Relaxed structures: ScMnGe

In ScMnGe, every Ge atom was replaced by Si, Ga or Pb. Each began in the structure of ScMnGe, and the atoms and the lattice relaxed within its symmetry.

ScMnGe (P4/nmm), spin-polarized, relaxed in PBEsol (VASP):
{"group": "P4/nmm", "origin": 2, "cell": {"a": 3.788, "c": 6.722}, "sites": [["Ge", "2c", 0.25, 0.25, 0.2373], ["Mn", "2a", 0.25, 0.75, 0], ["Sc", "2c", 0.25, 0.25, 0.6689]]}

ScMnGe (P4/nmm), spin-polarized, relaxed in LDA (our DFT code):
{"group": "P4/nmm", "origin": 2, "cell": {"a": 3.741, "c": 6.633}, "sites": [["Ge", "2c", 0.25, 0.25, 0.2364], ["Mn", "2a", 0.25, 0.75, 0], ["Sc", "2c", 0.25, 0.25, 0.6684]]}

ScMnSi (P4/nmm), spin-polarized, relaxed in LDA (our DFT code):
{"group": "P4/nmm", "origin": 2, "cell": {"a": 3.691, "c": 6.578}, "sites": [["Mn", "2a", 0.25, 0.75, 0], ["Sc", "2c", 0.25, 0.25, 0.6624], ["Si", "2c", 0.25, 0.25, 0.224]]}

ScMnGa (P4/nmm), spin-polarized, relaxed in LDA (our DFT code):
{"group": "P4/nmm", "origin": 2, "cell": {"a": 3.734, "c": 6.744}, "sites": [["Ga", "2c", 0.25, 0.25, 0.2392], ["Mn", "2a", 0.25, 0.75, 0], ["Sc", "2c", 0.25, 0.25, 0.6708]]}

ScMnGa (P4/nmm), spin-polarized, relaxed in r2SCAN (our DFT code) (doubtful):
{"group": "P4/nmm", "origin": 2, "cell": {"a": 3.896, "c": 7.154}, "sites": [["Ga", "2c", 0.25, 0.25, 0.2521], ["Mn", "2a", 0.25, 0.75, 0], ["Sc", "2c", 0.25, 0.25, 0.6587]]}

ScMnPb (P4/nmm), spin-polarized, relaxed in LDA (our DFT code):
{"group": "P4/nmm", "origin": 2, "cell": {"a": 4.078, "c": 6.822}, "sites": [["Mn", "2a", 0.25, 0.75, 0], ["Pb", "2c", 0.25, 0.25, 0.2628], ["Sc", "2c", 0.25, 0.25, 0.7066]]}

ScMnPb (P4/nmm), held on the lattice of ScMnGe, spin-polarized, relaxed in PBEsol (VASP) (doubtful):
{"group": "P4/nmm", "origin": 2, "cell": {"a": 3.788, "c": 6.722}, "sites": [["Mn", "2a", 0.25, 0.75, 0], ["Pb", "2c", 0.25, 0.25, 0.2664], ["Sc", "2c", 0.25, 0.25, 0.6826]]}

ScMnPb (P4/nmm), held on the lattice of ScMnGe, spin-polarized, relaxed in LDA (our DFT code):
{"group": "P4/nmm", "origin": 2, "cell": {"a": 3.741, "c": 6.633}, "sites": [["Mn", "2a", 0.25, 0.75, 0], ["Pb", "2c", 0.25, 0.25, 0.267], ["Sc", "2c", 0.25, 0.25, 0.6835]]}

ScMnPb (P4/nmm), held on the lattice of ScMnGe, spin-polarized, relaxed in r2SCAN (our DFT code) (doubtful):
{"group": "P4/nmm", "origin": 2, "cell": {"a": 3.912, "c": 7.0}, "sites": [["Mn", "2a", 0.25, 0.75, 0], ["Pb", "2c", 0.25, 0.25, 0.273], ["Sc", "2c", 0.25, 0.25, 0.6731]]}
